Crystal record: La2Pt2SbP (P3m1)

The starting structure is a calculated one from the Open Quantum Materials Database.

The geometry is from r2SCAN (our DFT code, 500 eV cutoff) under symmetry constraints. Values from PBEsol (our DFT code) and the machine-learned potential PET-OMat-S follow a separate relaxation.

Computing times, on virtual CPUs of a shared AMD EPYC server
Method | k-points | One run
r2SCAN (our DFT code) | 11×11×5 | 81 s on 1 CPU
r2SCAN (VASP) | 11×11×5 | not given
PBEsol (our DFT code) | 11×11×5 | 52 s on 1 CPU
r2SCAN+SOC (our DFT code) | 11×11×5 | 87 s on 2 CPUs
HSE06 (our DFT code) | 6×6×3 | 58 s on 2 CPUs
PET-OMat-S | n/a | under 1 s on 1 CPU
One run is the wall time to compute the 6-atom cell from scratch, at fixed geometry with those k-points, plus any analysis of its bands, orbitals and charges, which differs between methods.

The formation energy's elemental references include orthorhombic P. The density of states is a broadened average over interpolated bands, and can be 20% or more from the value at the Fermi level itself.

Property | r2SCAN | PBEsol | PET-OMat-S
Formation energy (eV/atom) | −1.391 | −1.234 | −1.245
Volume per atom (Å³) | 23.53 | 22.72 | 23.60
Bulk modulus (GPa) | n/a | 107 | 93
Density of states at E_F (states/eV per atom) | 0.38 | 0.43 | n/a
Shear modulus (GPa) | n/a | 39 | 30
Debye temperature from elasticity (K) | n/a | 234 | 208
Highest phonon at Γ (cm⁻¹) | n/a | 222 | 203

It has no band gap in r2SCAN.

At 0 K, PBEsol finds no imaginary vibration at the zone centre.

The crystal is trigonal, P3m1 (No. 156), with a = 4.414 Å, c = 8.368 Å. Its sites are P 1c (2/3, 1/3, 0.230); Sb 1b (1/3, 2/3, 0.745); La 1a (0, 0, 0.000), 1a (0, 0, 0.469); Pt 1b (1/3, 2/3, 0.229), 1c (2/3, 1/3, 0.710).